Crystal record: Pt3S4Se2 (P-3m1)

Pt3S4Se2 was modelled from Sn3S4Se2 (P-3m1; itself made from SnS2 by substitution) by replacing Sn by Ge, then replacing Ge by Pt.

Method
Structure relaxed by rVV10 in a DFT program. Also run on that structure: the hybrid HSEsol and r2SCAN.

Computing times, on virtual CPUs of a shared Intel Xeon (Granite Rapids) server
Method | k-points | One run
rVV10 | 11×11×2 | 94 s on 1 CPU
r2SCAN | 11×11×2 | 59 s on 1 CPU
HSEsol | 6×6×1 | 4 min on 1 CPU
One run is the wall time to compute the 9-atom cell from scratch, at fixed geometry with those k-points, plus any analysis of its bands, orbitals and charges, which differs between methods.

The HSEsol k-mesh misses a band edge, which was reached by a step of 0.17 eV along the rVV10 bands. Spin-orbit coupling is left out of the properties listed below, though the crystal holds Pt. The formation energy's elemental references include the S8 molecule. The geometry comes from the rVV10 functional, which tends to make lattice constants too large, by up to about 3%.

Structure
The crystal is trigonal (P-3m1). Its primitive cell in extended XYZ format, in Å:
9
Lattice="3.6853 0 0 -1.8427 3.1916 0 0 0 15.3602" pbc="T T T"
S 0 2.128 1.211
S 1.843 1.064 3.666
S 0 2.128 11.694
S 1.843 1.064 14.15
Se 0 2.128 6.272
Se 1.843 1.064 9.088
Pt 0 0 0
Pt 0 0 4.899
Pt 0 0 10.461

Properties
Property | Method and value
Band gap (eV) | rVV10 gives 0.02, HSEsol gives 0.42, r2SCAN gives 0.16
Formation energy (eV/atom) | rVV10 gives −0.416
Volume per atom (Å³) | rVV10 gives 20.07